Crystal record: Li4CrF7 (F-43m)

The starting structure is that of Li4VF7 (F-43m), with V replaced by Cr.

Method
VASP relaxed the atoms and the lattice in PBE+U, with PBE PAW potentials (Li_sv, F, Cr_pv), a 520 eV cutoff, Gaussian smearing of 0.05 eV, U = 3.7 eV on Cr d and 5×5×5 k-points along the computed cell's own vectors. r2SCAN was run once at that geometry, with no U, from the same starting spins. Its potential for Cr has the 3p shell in the core. The spins are collinear and spin–orbit coupling is left out, so no moment has an orbital part. An atom's moment is the part within a sphere round it, so the atoms' moments needn't add up to the cell's. In a test, such moments on V to Ni lay typically 0.2 to 0.4 μB from measured ordered moments. In a test, a search of spin orders like the one below ended with antiparallel spins for three in four known antiferromagnets, and with parallel ones for seven in eight ferromagnets.

Computing times, on virtual CPUs of a shared server
Method | k-points | Work | Runs | Total CPU time
PBE+U (VASP) | 5×5×5 | 1 cell of 12 atoms, relaxed | 6 | 99 min
r2SCAN (VASP) | 5×5×5 | 1 cell of 12 atoms, fixed geometry | 1 | 10 min
A total includes any relaxation, mostly from another method's geometry, and further runs for band edges, spin states, other properties or references, whose cells and meshes can differ.

The PBE+U formation energy is against the pure elements, each relaxed by the same method but with no U on Cr. It includes the fitted corrections of Wang et al. (2021) that the Materials Project uses: −0.462 eV for each F and −1.999 eV for each Cr. In a test on known compounds, such values lay typically 0.05 eV per atom from measured enthalpies, and over 0.18 in one case of ten. It doesn't show whether the crystal is stable against other compounds.

Structure
The crystal is cubic (F-43m). Its 12-atom cell in JSON:
{"lattice_angstrom": [[0.0, 4.1869, 4.1869], [4.1869, 0.0, 4.1869], [4.1869, 4.1869, 0.0]], "species": ["Li", "Li", "Li", "Li", "F", "F", "F", "F", "F", "F", "F", "Cr"], "fractional": [[0.1265, 0.1265, 0.1265], [0.6205, 0.1265, 0.1265], [0.1265, 0.6205, 0.1265], [0.1265, 0.1265, 0.6205], [0.7355, 0.2645, 0.2645], [0.2645, 0.7355, 0.2645], [0.2645, 0.2645, 0.7355], [0.2645, 0.7355, 0.7355], [0.25, 0.25, 0.25], [0.7355, 0.7355, 0.2645], [0.7355, 0.2645, 0.7355], [0.5, 0.5, 0.5]]}

Spin moments in μB, in the same order of atoms:
PBE+U: 0.00 0.00 0.00 0.00 0.00 0.00 0.00 0.00 0.00 0.00 0.00 2.92
r2SCAN: 0.00 0.00 0.00 0.00 0.01 0.01 0.01 0.01 0.00 0.01 0.01 2.88

Results
Net spin moment of the 12-atom cell: PBE+U gives 3.00 μB, r2SCAN gives 3.00 μB
Formation energy: PBE+U gives −3.168 eV/atom
Volume: PBE+U gives 12.23 Å³ per atom

In PBE+U the state given has parallel spins, and a gap at the computed k-points. Its spins started with sizes of 4 μB on Cr. The crystal was first relaxed from a start with parallel spins, and two other patterns of signs were then tried at that geometry. The first state is the one given. The nearest other had antiparallel spins that cancel, and lay within 1 meV per atom of Cr of it, above or below. So small a difference leaves the true order open. The relaxation kept the symmetry of the atoms and their starting spins. Any distortions of under 0.02 Å were then averaged out.